Computed properties of SnGe3Te4 (Cmc21)

SnGe3Te4 was derived from SnTe (Pnma) by replacing 75% of the Sn by Ge in an ordered pattern.

The geometry is from rev-vdW-DF2 (VASP, 500 eV cutoff) under symmetry constraints. Single-point runs followed with the hybrid HSE06 (VASP).

Computing times, on virtual CPUs of a shared AMD EPYC server
Method | k-points | One run
rev-vdW-DF2 (VASP) | 5×5×3 | 3.4 min on 12 CPUs
r2SCAN+rVV10 (VASP) | 5×5×3 | 8.6 min on 8 CPUs
HSE06 (VASP) | 3×3×2 | 23 min on 16 CPUs
One run is the wall time to compute the 16-atom cell from scratch, at fixed geometry with those k-points, plus any analysis of its bands, orbitals and charges, which differs between methods.

Spin-orbit coupling is left out of the properties listed below, though the crystal holds Te.

The crystal is orthorhombic (Cmc21). Its primitive cell in extended XYZ format, in Å:
16
Lattice="0 4.2832 4.5681 0 -4.2832 4.5681 11.9032 0 0" pbc="T T T"
Ge 1.507 -3.213 5.043
Ge 1.507 1.072 5.043
Ge 10.372 3.212 4.05
Ge 4.42 -1.071 2.802
Ge 7.458 1.07 1.81
Ge 7.458 1.072 6.378
Sn 10.569 -1.071 4.243
Sn 4.617 -1.071 7.177
Te 4.239 -3.175 4.66
Te 4.239 1.033 4.66
Te 7.621 3.212 4.528
Te 7.559 -1.071 4.506
Te 1.607 -1.071 6.914
Te 1.669 -1.071 2.325
Te 10.191 1.109 2.193
Te 10.191 1.033 6.761

Sn has 3 Te at 3.02 Å; Ge has 3 Te at 2.76 to 2.85 Å.

Band gap (eV): rev-vdW-DF2 gives 0.08, HSE06 gives 0.37
Formation energy (eV/atom): rev-vdW-DF2 gives −0.108
Volume per atom (Å³): rev-vdW-DF2 gives 29.11